Relaxed structures: Te

Biaxial strain was applied to pure Te in the (001) plane. Positive strain is tensile. The atoms and the rest of the lattice relaxed, so that the only stress is the imposed one.

Te (Pm-3m), -2% biaxial strain in the (001) plane, relaxed in LDA (VASP):
{"group": "P4/mmm", "cell": {"a": 3.077, "c": 3.183}, "sites": [["Te", "1b", 0, 0, 0.5]]}

Te (Pm-3m), -1% biaxial strain in the (001) plane, relaxed in LDA (VASP):
{"group": "P4/mmm", "cell": {"a": 3.108, "c": 3.158}, "sites": [["Te", "1b", 0, 0, 0.5]]}

Te (Pm-3m), +1% biaxial strain in the (001) plane, relaxed in LDA (VASP):
{"group": "P4/mmm", "cell": {"a": 3.171, "c": 3.121}, "sites": [["Te", "1b", 0, 0, 0.5]]}

Te (Pm-3m), +2% biaxial strain in the (001) plane, relaxed in LDA (VASP):
{"group": "P4/mmm", "cell": {"a": 3.203, "c": 3.109}, "sites": [["Te", "1b", 0, 0, 0.5]]}

Te (Pm-3m), +2% biaxial strain in the (001) plane, other dimensions held, relaxed in LDA (VASP):
{"group": "P4/mmm", "cell": {"a": 3.203, "c": 3.14}, "sites": [["Te", "1b", 0, 0, 0.5]]}
